MgSr2Zn (Fm-3m)

MgSr2Zn was built from MgLa2Zn (Fm-3m) by replacing La by Sr.

Structure relaxed by PBEsol in our DFT code. Relaxed separately: the hybrid HSE06 (our DFT code) and the machine-learned potential MACE-MPA-0.

Computing times, on virtual CPUs of a shared AMD EPYC server
Method | k-points | One run
PBEsol (our DFT code) | 8×8×8 | 12 s on 1 CPU
r2SCAN (our DFT code) | 8×8×8 | 20 s on 1 CPU
MS0 (VASP) | 8×8×8 | not given
HISS (our DFT code) | 7×7×7 | 23 s on 4 CPUs
HSE06 (our DFT code) | 7×7×7 | 23 s on 4 CPUs
MACE-MPA-0 | n/a | under 1 s on 1 CPU
One run is the wall time to compute the 4-atom cell from scratch, at fixed geometry with those k-points, plus any analysis of its bands, orbitals and charges, which differs between methods.

The plasma energy is the unscreened one, from the bands' slopes on the Fermi surface, which was sampled on a fine grid of its own, and not on the k-mesh. It is not the plasmon's energy, which is shifted by transitions between bands. Among metals that have been measured, Drude fits to optical data mostly come within 10% of such values for simple and noble metals. They are up to about 40% lower for transition metals and their compounds, and lower still for strongly correlated ones. The resistivity is only the part that phonons cause in a perfect, ordered crystal, by the Boltzmann equation with harmonic phonons and no thermal expansion. In tests, half of 74 compounds measured 1.1 to 2 times r2SCAN's value, or 1.2 to 2.1 times PBEsol's, in part from their defects. A quarter measured more, carbides often several times as much, and a few about a third less than was computed. HSE06 tends to make a metal's bands too wide and its moments too large, so a GGA is often nearer to measurement.

The crystal is cubic (Fm-3m). Its primitive cell in POSCAR format:
MgSr2Zn
1.0
0 3.9748 3.9748
3.9748 0 3.9748
3.9748 3.9748 0
Mg Zn Sr
1 1 2
Direct
0 0 0
0.5 0.5 0.5
0.25 0.25 0.25
0.75 0.75 0.75

Formation energy (eV/atom): PBEsol gives −0.063, HSE06 gives −0.060, MACE-MPA-0 gives −0.084
Volume per atom (Å³): PBEsol gives 31.40, HSE06 gives 34.05, MACE-MPA-0 gives 33.32
Resistivity from phonons at 300 K (mean over directions), in μΩ cm: PBEsol gives 32.8
Drude plasma energy (mean over directions), in eV: PBEsol gives 3.91

It has no band gap in PBEsol. It has none in HISS or HSE06 either.

At 0 K, PBEsol finds no imaginary vibration in a supercell of 32 atoms.